Relaxed structures: AuGaTe2

The amount of Zn in AuGaTe2 was varied, by putting it in place of one Ga atom in cells of 36 and 16 atoms. In each cell the atoms and the lattice relaxed.

Zn substituting for Ga in AuGaTe2 (P3m1), 11.1% Zn, relaxed in PBE (GPAW):
{"group": "R3m", "cell": {"a": 13.478, "c": 21.787}, "sites": [["Au", "9b", 0.1098, 0.5549, 0.733], ["Au", "9b", 0.1101, 0.2202, 0.3968], ["Au", "9b", 0.111, 0.5555, 0.3954], ["Ga", "3a", 0, 0, 0.2153], ["Ga", "3a", 0, 0, 0.8816], ["Ga", "18c", 0.0004, 0.3354, 0.2156], ["Te", "3a", 0, 0, 0.0934], ["Te", "3a", 0, 0, 0.4296], ["Te", "3a", 0, 0, 0.7599], ["Te", "9b", 0.1098, 0.5549, 0.931], ["Te", "9b", 0.1102, 0.5551, 0.2644], ["Te", "9b", 0.1107, 0.5553, 0.5984], ["Te", "18c", 0.0013, 0.3339, 0.4275], ["Zn", "3a", 0, 0, 0.5495]]}

Zn substituting for Ga in AuGaTe2 (P3m1), 25% Zn, relaxed in PBE (GPAW):
16
Lattice="-4.4517 0.0011 -7.313 4.4517 0.0011 -7.313 4.4517 -7.7114 0.0012" pbc="T T T"
Te 2.226 -6.412 -11.893
Te 0.019 -2.56 -11.845
Au 4.415 -7.7 -11.072
Au 2.226 -3.874 -11.058
Te 2.226 -3.856 -8.222
Te 0.003 0 -8.24
Ga 2.226 -6.475 -7.163
Zn 6.678 -6.403 -7.187
Ga -0.05 -2.554 -7.18
Ga 4.501 -2.554 -7.18
Te 2.226 -6.456 -4.509
Te -0.019 -2.561 -4.532
Au 2.226 -3.857 -3.89
Au 4.489 -7.701 -3.759
Te 2.226 -3.852 -0.978
Te -0.003 -0.001 -0.927
